Crystal record: Nb3MoCN2 (Immm)

The starting structure is that of Nb4N3 (I4/mmm), with 1/3 of the N replaced by C and 1/4 of the Nb replaced by Mo in one ordered arrangement.

How was it computed?
Structure relaxed by r2SCAN in our DFT code. Relaxed separately: the hybrid HSE06 (our DFT code).

Computing times, on virtual CPUs of a shared AMD EPYC server
Method | k-points | One run
r2SCAN (our DFT code) | 12×12×12 | 1.9 min on 1 CPU
r2SCAN+rVV10 (our DFT code) | 12×12×12 | 59 s on 1 CPU
HSE06 (our DFT code) | 10×10×10 | 43 s on 8 CPUs
HSE03 (our DFT code) | 10×10×10 | 39 s on 8 CPUs
One run is the wall time to compute the 7-atom cell from scratch, at fixed geometry with those k-points, plus any analysis of its bands, orbitals and charges, which differs between methods.

The formation energy's elemental references include diamond-cubic C. The resistivity is only the part that phonons cause in a perfect, ordered crystal, by the Boltzmann equation with harmonic phonons and no thermal expansion. In tests, half of 74 compounds measured 1.1 to 2 times r2SCAN's value, or 1.2 to 2.1 times PBEsol's, in part from their defects. A quarter measured more, carbides often several times as much, and a few about a third less than was computed. The mean over directions is the inverse of the mean conductivity, and is near a polycrystal's value. HSE06 tends to make a metal's bands too wide and its moments too large, so a GGA is often nearer to measurement.

Where are the atoms?
The crystal is orthorhombic (Immm). Its primitive cell in POSCAR format:
Nb3MoCN2
1.0
-2.1911 2.2003 4.2793
2.1911 -2.2003 4.2793
2.1911 2.2003 -4.2793
C N Nb Mo
1 2 3 1
Direct
0 0 0
0.7506 0.2506 0.5
0.2494 0.7494 0.5
0.5 0 0.5
0.749 0.749 0
0.251 0.251 0
0 0.5 0.5

What does the calculation predict?
Property | r2SCAN | HSE06
Formation energy (eV/atom) | −0.853 | −0.827
Volume per atom (Å³) | 11.79 | 11.55
Resistivity from phonons at 300 K (mean over directions), in μΩ cm | 38.3 | n/a

It has no band gap in r2SCAN, and the states at the Fermi level are mainly Nb d and Mo d. It has none in HSE06 or HSE03 either. PBEsol in our DFT code disagrees on the resistivity from phonons at 300 K (mean over directions), giving 26.5 μΩ cm. VdW-DF2 in the program VASP disagrees on the volume per atom, giving 12.62 Å³.

What is known of its stability?
At 0 K, r2SCAN finds no imaginary vibration in a supercell of 448 atoms.